Crystal record: InBiSb2S3Te3 (Cm)

InBiSb2S3Te3 was derived from Bi2Sb2S3Te3 (Pm; itself made from Bi2Te3 by substitution) by replacing 50% of the Bi by Sc in an ordered pattern, then replacing Sc by In, then rearranging the In and Bi atoms into a pattern of space group Cm.

VASP relaxed the cell in r2SCAN+D3(BJ), with PBE PAW potentials (S, In_d, Sb, Te, Bi_d), a 450 eV cutoff, Gaussian smearing of 0.02 eV. That geometry also served for the hybrid HSE06+D3(BJ) (VASP).

Computing times, on virtual CPUs of a shared Intel Xeon server
Method | k-points | One run
r2SCAN+D3(BJ) (VASP) | 3×3×2 | 6.1 min on 4 CPUs
r2SCAN (VASP) | 3×3×2 | 12 min on 2 CPUs
PBE0 (VASP) | 2×2×1 | 2.9 min on 8 CPUs
HSE06+D3(BJ) (VASP) | 2×2×1 | 3.9 min on 8 CPUs
One run is the wall time to compute the 20-atom cell from scratch, at fixed geometry with those k-points, plus any analysis of its bands, orbitals and charges, which differs between methods.

Spin-orbit coupling is left out of the properties listed below, though the crystal holds Bi, Sb and Te. The formation energy's elemental references include the S8 molecule. Optical values are for the mean permittivity over polarisations, from direct transitions, broadened by 0.1 eV or more, and lack excitons, local fields and phonons. They have a k-mesh of their own (4×4×4), which can leave them a few per cent off. For HSE06+D3(BJ) they come from the transitions of r2SCAN+D3(BJ), all moved by the difference between the direct gaps, which can jump by a few tenths of an eV where that gap changes its k-point or its bands. The onset of absorption is not the band gap. In tests on known crystals, it was typically 23% too low in PBEsol and 8% too low in r2SCAN, but 9% too high with the hybrid HSE06.

The crystal is monoclinic, Cm (No. 8), with a = 14.111 Å, b = 8.301 Å, c = 10.917 Å, β = 114.2°. Its sites are S 4b (0.2401, 0.278, 0.9951), 4b (0.0304, 0.241, 0.3295), 2a (0.7210, 0, 0.6672), 2a (0.2284, 0, 0.6521); Sb 4b (0.1403, 0.255, 0.1888), 4b (0.3412, 0.254, 0.7934); Te 4b (0.4761, 0.239, 0.6483), 2a (0.9950, 0, 0.9877), 2a (0.4766, 0, 0.0021), 2a (0.7766, 0, 0.3755), 2a (0.2856, 0, 0.3527); In 2a (0.4327, 0, 0.2388), 2a (0.6276, 0, 0.8297); Bi 2a (0.8818, 0, 0.1769), 2a (0.1184, 0, 0.8071).

At 0 K, the machine-learned potential SevenNet-0+D3(BJ) finds no imaginary vibration in a supercell of 80 atoms.

Method | Band gap (eV) | Formation energy (eV/atom) | Volume per atom (Å³) | Onset of strong absorption (10 per μm), in eV
r2SCAN+D3(BJ) | 0.61 | −0.315 | 29.16 | 1.21
HSE06+D3(BJ) | 0.86 | n/a | n/a | 1.44

In r2SCAN+D3(BJ) the gap is indirect; the valence edge is mainly Te p. PBE0 typically makes a semiconductor's gap 0.5 eV too wide. The hybrid PBE0 in the program VASP disagrees on the band gap, giving 1.46 eV. Rev-vdW-DF2 in the program VASP disagrees on the band gap, giving 0.21 eV.